Relaxed structures: Zn3P2O8

In Zn3P2O8, every P atom was replaced by As or Sb. Each began in the structure of Zn3P2O8, and the atoms and the lattice relaxed within its symmetry.

Zn3As2O8 (C2/c), held on the lattice of Zn3P2O8, relaxed in PBE (Quantum ESPRESSO):
{"group": "C2/c", "cell": {"a": 8.344, "b": 5.659, "c": 15.612, "beta": 104.34}, "sites": [["As", "8f", 0.1505, 0.077, 0.132], ["O", "8f", 0.0303, 0.0551, 0.8537], ["O", "8f", 0.0915, 0.3443, 0.0834], ["O", "8f", 0.2086, 0.4377, 0.768], ["O", "8f", 0.2183, 0.0993, 0.5566], ["Zn", "4e", 0, 0.2763, 0.75], ["Zn", "8f", 0.2412, 0.059, 0.4316]]}
